Relaxed structures: ZrN

A uniaxial stress strained ZrN along [110]. Positive strain is tensile. The atoms and the rest of the lattice relaxed, so that the only stress is the imposed one.

ZrN (Fm-3m), -1% uniaxial strain along [110], relaxed in PBEsol (GPAW):
{"group": "Immm", "cell": {"a": 3.181, "b": 3.229, "c": 4.548}, "sites": [["N", "2c", 0, 0, 0.5], ["Zr", "2a", 0, 0, 0]]}

ZrN (Fm-3m), +2% uniaxial strain along [110], relaxed in PBEsol (GPAW):
{"group": "Immm", "cell": {"a": 3.184, "b": 3.278, "c": 4.534}, "sites": [["N", "2c", 0, 0, 0.5], ["Zr", "2a", 0, 0, 0]]}

ZrN (Fm-3m), +2% uniaxial strain along [110], other dimensions held, relaxed in PBEsol (GPAW):
{"group": "Immm", "cell": {"a": 3.213, "b": 3.278, "c": 4.544}, "sites": [["N", "2c", 0, 0, 0.5], ["Zr", "2a", 0, 0, 0]]}
